Computed properties of SnZn2SeTe2 (P3m1)

SnZn2SeTe2 was built from SnGe2SeTe2 (P3m1; itself made from GeTe by substitution) by replacing Ge by Zn.

We optimised the atoms and lattice with plane-wave rev-vdW-DF2 in VASP, keeping the symmetry.

Computing times, on virtual CPUs of a shared server
Method | k-points | Work | Runs | Total CPU time
rev-vdW-DF2 (VASP) | 9×9×3 or 10×10×3 | 6 cells of 6 atoms, relaxed | 55 | 2.1 h
r2SCAN+rVV10 (VASP) | 9×9×3 or 10×10×3 | 6 cells of 6 atoms, fixed geometry | 28 | 2.5 h
This crystal was computed as one of a series. A total includes any relaxation, mostly from another method's geometry, and further runs for band edges, spin states, other properties or references, whose cells and meshes can differ.

The density of states is a broadened average over interpolated bands, and can be 20% or more from the value at the Fermi level itself.

{"space_group": "P3m1 (No. 156)", "abc_angstrom": [4.111, 4.111, 10.09], "angles": [90, 90, 120], "sites": [["Zn", "1c", 0.6667, 0.3333, 0.3183], ["Zn", "1b", 0.3333, 0.6667, 0.6398], ["Se", "1b", 0.3333, 0.6667, 0.1842], ["Sn", "1a", 0, 0, 0.0022], ["Te", "1a", 0, 0, 0.4856], ["Te", "1c", 0.6667, 0.3333, 0.807]]}

Property | rev-vdW-DF2
Formation energy (eV/atom) | −0.291
Volume per atom (Å³) | 24.62
Density of states at E_F (states/eV per atom) | 0.16

It has no band gap in rev-vdW-DF2.